Relaxed structures: SrRuO3

The crystal structure of SrRuO3 at 5 GPa was changed from Cmcm to Pm-3m, I4/mcm or Imma. The composition was held, and the atoms and the lattice relaxed at 5 GPa within each structure's symmetry.

SrRuO3 (Pm-3m), at 5 GPa, spin-polarized, relaxed in PBEsol (GPAW):
{"group": "Pm-3m", "cell": {"a": 3.871}, "sites": [["O", "3d", 0, 0, 0.5], ["Ru", "1a", 0, 0, 0], ["Sr", "1b", 0.5, 0.5, 0.5]]}

SrRuO3 (I4/mcm), at 5 GPa, spin-polarized, relaxed in PBEsol (GPAW):
{"group": "I4/mcm", "cell": {"a": 5.435, "c": 7.841}, "sites": [["O", "4a", 0, 0, 0.25], ["O", "8h", 0.2033, 0.2967, 0.5], ["Ru", "4c", 0, 0, 0], ["Sr", "4b", 0, 0.5, 0.25]]}

SrRuO3 (Imma), at 5 GPa, spin-polarized, relaxed in PBEsol (GPAW):
{"group": "Imma", "cell": {"a": 5.43, "b": 7.706, "c": 5.546}, "sites": [["O", "4e", 0, 0.25, 0.5648], ["O", "8g", 0.25, 0.0353, 0.25], ["Ru", "4b", 0, 0, 0.5], ["Sr", "4e", 0, 0.25, 0.0036]]}
